Au2Ag7InSn2 (Amm2)

This crystal was modelled from Au2Ag7Sn3 (Amm2; itself made from Ag3Sn by substitution) by replacing 33.3% of the Sn by In in an ordered pattern.

VASP relaxed the cell in PBEsol, with PBE PAW potentials (Ag, In_d, Sn_d, Au), a 450 eV cutoff, Gaussian smearing of 0.1 eV. A copy was also relaxed with the machine-learned potential PET-MAD-S 1.6.

Computing times, on virtual CPUs of a shared server
Method | k-points | Work | Runs | Total CPU time
PBEsol (VASP) | 10×10×3 | 4 cells of 12 atoms, relaxed | 41 | 5.6 h
r2SCAN (VASP) | 10×10×3 | 4 cells of 12 atoms, fixed geometry | 13 | 1.7 h
PET-MAD-S 1.6 | n/a | 4 cells of 12 atoms, relaxed, some with phonons and elastic constants | 317 | 4 min
This crystal was computed as one of a series. A total includes any relaxation, mostly from another method's geometry, and further runs for band edges, spin states, other properties or references, whose cells and meshes can differ.

The density of states is a broadened average over interpolated bands, and can be 20% or more from the value at the Fermi level itself.

The crystal is orthorhombic (Amm2). Its primitive cell in extended XYZ format, in Å:
12
Lattice="3.0208 0 0 -1.5104 0 -7.8713 0 9.373 0" pbc="T T T"
Ag 1.51 4.686 -7.871
Ag 0 2.45 -1.733
Ag 0 6.923 -1.733
Ag 1.51 4.686 -2.62
Ag 0 4.686 -5.252
Ag 0 2.435 -7.016
Ag 0 6.938 -7.016
In 0 0 -0.001
Sn 1.51 0 -2.621
Sn 0 0 -5.253
Au 1.51 2.44 -4.367
Au 1.51 6.933 -4.367

At 0 K, PET-MAD-S 1.6 finds no imaginary vibration in a supercell of 48 atoms. In PBEsol it is unstable against its elements.

Property | PBEsol | PET-MAD-S 1.6
Formation energy (eV/atom) | 0.035 | 0.072
Volume per atom (Å³) | 18.57 | 19.33
Bulk modulus (GPa) | n/a | 77
Density of states within 0.4 eV of E_F (states/eV per atom) | 0.29 | n/a

It has no band gap in PBEsol.